Relaxed structures: In2Al3P4Sb

In In2Al3P4Sb, every Al atom was replaced by B or Ga. Each began in the structure of In2Al3P4Sb, and the atoms and the lattice relaxed within its symmetry.

In2Al3P4Sb (Cm), relaxed in r2SCAN (VASP):
{"group": "Cm", "cell": {"a": 13.429, "b": 4.089, "c": 9.983, "beta": 119.03}, "sites": [["Al", "2a", 0.2043, 0, 0.8065], ["Al", "2a", 0.2783, 0.5, 0.1619], ["Al", "2a", 0.4978, 0.5, 0.0028], ["In", "2a", 0.1121, 0.5, 0.4015], ["In", "2a", 0.4093, 0, 0.626], ["P", "2a", 0.0179, 0, 0.7792], ["P", "2a", 0.0917, 0.5, 0.1317], ["P", "2a", 0.2036, 0, 0.5691], ["P", "2a", 0.2993, 0.5, 0.9379], ["Sb", "2a", 0.3859, 0, 0.3333]]}

In2Al3P4Sb (Cm), relaxed in PBEsol (VASP):
{"group": "Cm", "cell": {"a": 13.404, "b": 4.083, "c": 9.952, "beta": 119.14}, "sites": [["Al", "2a", 0.2041, 0, 0.8062], ["Al", "2a", 0.2782, 0.5, 0.1616], ["Al", "2a", 0.4977, 0.5, 0.0035], ["In", "2a", 0.1124, 0.5, 0.4014], ["In", "2a", 0.4093, 0, 0.6266], ["P", "2a", 0.0177, 0, 0.7793], ["P", "2a", 0.0915, 0.5, 0.1321], ["P", "2a", 0.2035, 0, 0.5681], ["P", "2a", 0.2991, 0.5, 0.937], ["Sb", "2a", 0.3864, 0, 0.3341]]}

In2B3P4Sb (Cm), relaxed in PBEsol (VASP):
{"group": "Cm", "cell": {"a": 11.649, "b": 3.591, "c": 9.147, "beta": 115.58}, "sites": [["B", "2a", 0.2174, 0, 0.8325], ["B", "2a", 0.2657, 0.5, 0.1335], ["B", "2a", 0.497, 0.5, 0.9986], ["In", "2a", 0.1124, 0.5, 0.3997], ["In", "2a", 0.4171, 0, 0.6212], ["P", "2a", 0.0409, 0, 0.8108], ["P", "2a", 0.0885, 0.5, 0.1085], ["P", "2a", 0.2019, 0, 0.6102], ["P", "2a", 0.3068, 0.5, 0.9455], ["Sb", "2a", 0.3524, 0, 0.2894]]}

In2Ga3P4Sb (Cm), relaxed in PBEsol (VASP):
{"group": "Cm", "cell": {"a": 13.349, "b": 4.061, "c": 9.943, "beta": 118.88}, "sites": [["Ga", "2a", 0.0023, 0, 0.9966], ["Ga", "2a", 0.221, 0, 0.8379], ["Ga", "2a", 0.2958, 0.5, 0.193], ["In", "2a", 0.0911, 0.5, 0.3746], ["In", "2a", 0.3876, 0, 0.5988], ["P", "2a", 0.2007, 0, 0.0614], ["P", "2a", 0.2966, 0.5, 0.4309], ["P", "2a", 0.4072, 0, 0.867], ["P", "2a", 0.4831, 0.5, 0.2217], ["Sb", "2a", 0.1147, 0.5, 0.6681]]}

In2Ga3P4Sb (Cm), held on the lattice of In2Al3P4Sb, relaxed in r2SCAN (VASP):
{"group": "Cm", "cell": {"a": 13.429, "b": 4.09, "c": 9.982, "beta": 119.04}, "sites": [["Ga", "2a", 0.2041, 0, 0.807], ["Ga", "2a", 0.2793, 0.5, 0.1628], ["Ga", "2a", 0.4978, 0.5, 0.003], ["In", "2a", 0.1122, 0.5, 0.4014], ["In", "2a", 0.4089, 0, 0.6253], ["P", "2a", 0.0167, 0, 0.7778], ["P", "2a", 0.093, 0.5, 0.1328], ["P", "2a", 0.2035, 0, 0.5693], ["P", "2a", 0.2993, 0.5, 0.9391], ["Sb", "2a", 0.3852, 0, 0.3316]]}

In2Ga3P4Sb (Cm), held on the lattice of In2Al3P4Sb, relaxed in PBEsol (VASP):
{"group": "Cm", "cell": {"a": 13.403, "b": 4.084, "c": 9.951, "beta": 119.16}, "sites": [["Ga", "2a", 0.2042, 0, 0.8071], ["Ga", "2a", 0.279, 0.5, 0.1624], ["Ga", "2a", 0.4977, 0.5, 0.0033], ["In", "2a", 0.1124, 0.5, 0.4014], ["In", "2a", 0.4089, 0, 0.6257], ["P", "2a", 0.0169, 0, 0.778], ["P", "2a", 0.0928, 0.5, 0.1328], ["P", "2a", 0.2035, 0, 0.5689], ["P", "2a", 0.2992, 0.5, 0.9386], ["Sb", "2a", 0.3853, 0, 0.3318]]}
